Hexagonal Au3Cu2Zn3 from first principles

The starting structure is a calculated one from the Alexandria database (agm005574110).

r2SCAN: meta-GGA DFT (our DFT code), gave the structure
PBEsol: plane-wave DFT (our DFT code), relaxed for itself
PET-OMat-S: machine-learned potential, relaxed for itself

Computing times, on virtual CPUs of a shared Intel Xeon server
Method | k-points | One run
r2SCAN (our DFT code) | 7×7×14 | 3.3 min on 1 CPU
r2SCAN (VASP) | 7×7×14 | not given
PBEsol (our DFT code) | 7×7×14 | 2.1 min on 1 CPU
r2SCAN+SOC (our DFT code) | 7×7×14 | 5.1 min on 2 CPUs
HSE06 (our DFT code) | 7×7×13 | 2.1 min on 12 CPUs
PET-OMat-S | n/a | under 1 s on 1 CPU
One run is the wall time to compute the 8-atom cell from scratch, at fixed geometry with those k-points, plus any analysis of its bands, orbitals and charges, which differs between methods.

The density of states is a broadened average over interpolated bands, and can be 20% or more from the value at the Fermi level itself.

The crystal is hexagonal (P-62m). Its primitive cell in POSCAR format:
Au3Cu2Zn3
1.0
7.0089 0 0
-3.5044 6.0699 0
0 0 2.8721
Cu Zn Au
2 3 3
Direct
0.3333 0.6667 0
0.6667 0.3333 0
0.7163 0 0
0.2837 0.2837 0
0 0.7163 0
0.3489 0 0.5
0.6511 0.6511 0.5
0 0.3489 0.5

Property | r2SCAN | PBEsol | PET-OMat-S
Formation energy (eV/atom) | −0.138 | −0.135 | −0.144
Volume per atom (Å³) | 15.27 | 14.98 | 15.87
Bulk modulus (GPa) | n/a | 132 | 110
Density of states at E_F (states/eV per atom) | 0.27 | 0.28 | n/a
Highest phonon at Γ (cm⁻¹) | n/a | 226 | 210

It has no band gap in r2SCAN. It has none in HSE06 either.

At 0 K, PBEsol finds no imaginary vibration at the zone centre.